Relaxed structures: CaGe2P2

Biaxial strain was applied to CaGe2P2 in the (0001) plane. Positive strain is tensile. Indices refer to the conventional cell of the ordered crystal (R-3m). The atoms and the rest of the lattice relaxed, so that the only stress is the imposed one.

CaGe2P2 (R-3m), relaxed in r2SCAN (VASP):
{"group": "R-3m", "cell": {"a": 3.82, "c": 24.569}, "sites": [["Ca", "3a", 0, 0, 0], ["Ge", "6c", 0, 0, 0.2085], ["P", "6c", 0, 0, 0.4105]]}

CaGe2P2 (R-3m), relaxed in PBEsol (VASP):
{"group": "R-3m", "cell": {"a": 3.798, "c": 24.107}, "sites": [["Ca", "3a", 0, 0, 0], ["Ge", "6c", 0, 0, 0.2073], ["P", "6c", 0, 0, 0.4108]]}

CaGe2P2 (R-3m), -1.6% biaxial strain in the (0001) plane, relaxed in r2SCAN (VASP):
{"group": "R-3m", "cell": {"a": 3.759, "c": 24.853}, "sites": [["Ca", "3a", 0, 0, 0], ["Ge", "6c", 0, 0, 0.2087], ["P", "6c", 0, 0, 0.4105]]}

CaGe2P2 (R-3m), -1.6% biaxial strain in the (0001) plane, relaxed in PBEsol (VASP):
{"group": "R-3m", "cell": {"a": 3.737, "c": 24.416}, "sites": [["Ca", "3a", 0, 0, 0], ["Ge", "6c", 0, 0, 0.2074], ["P", "6c", 0, 0, 0.4108]]}

CaGe2P2 (R-3m), -0.8% biaxial strain in the (0001) plane, relaxed in r2SCAN (VASP):
{"group": "R-3m", "cell": {"a": 3.79, "c": 24.705}, "sites": [["Ca", "3a", 0, 0, 0], ["Ge", "6c", 0, 0, 0.2086], ["P", "6c", 0, 0, 0.4105]]}

CaGe2P2 (R-3m), -0.8% biaxial strain in the (0001) plane, relaxed in PBEsol (VASP):
{"group": "R-3m", "cell": {"a": 3.768, "c": 24.257}, "sites": [["Ca", "3a", 0, 0, 0], ["Ge", "6c", 0, 0, 0.2073], ["P", "6c", 0, 0, 0.4108]]}

CaGe2P2 (R-3m), +0.8% biaxial strain in the (0001) plane, relaxed in r2SCAN (VASP):
{"group": "R-3m", "cell": {"a": 3.851, "c": 24.44}, "sites": [["Ca", "3a", 0, 0, 0], ["Ge", "6c", 0, 0, 0.2085], ["P", "6c", 0, 0, 0.4105]]}

CaGe2P2 (R-3m), +0.8% biaxial strain in the (0001) plane, relaxed in PBEsol (VASP):
{"group": "R-3m", "cell": {"a": 3.829, "c": 23.96}, "sites": [["Ca", "3a", 0, 0, 0], ["Ge", "6c", 0, 0, 0.2072], ["P", "6c", 0, 0, 0.4108]]}

CaGe2P2 (R-3m), +1.6% biaxial strain in the (0001) plane, relaxed in r2SCAN (VASP):
{"group": "R-3m", "cell": {"a": 3.881, "c": 24.318}, "sites": [["Ca", "3a", 0, 0, 0], ["Ge", "6c", 0, 0, 0.2085], ["P", "6c", 0, 0, 0.4105]]}

CaGe2P2 (R-3m), +1.6% biaxial strain in the (0001) plane, relaxed in PBEsol (VASP):
{"group": "R-3m", "cell": {"a": 3.859, "c": 23.816}, "sites": [["Ca", "3a", 0, 0, 0], ["Ge", "6c", 0, 0, 0.2072], ["P", "6c", 0, 0, 0.4108]]}

CaGe2P2 (R-3m), +1.6% biaxial strain in the (0001) plane, other dimensions held, relaxed in r2SCAN (VASP):
{"group": "R-3m", "cell": {"a": 3.881, "c": 24.569}, "sites": [["Ca", "3a", 0, 0, 0], ["Ge", "6c", 0, 0, 0.209], ["P", "6c", 0, 0, 0.4103]]}

CaGe2P2 (R-3m), +1.6% biaxial strain in the (0001) plane, other dimensions held, relaxed in PBEsol (VASP):
{"group": "R-3m", "cell": {"a": 3.859, "c": 24.106}, "sites": [["Ca", "3a", 0, 0, 0], ["Ge", "6c", 0, 0, 0.2076], ["P", "6c", 0, 0, 0.4107]]}
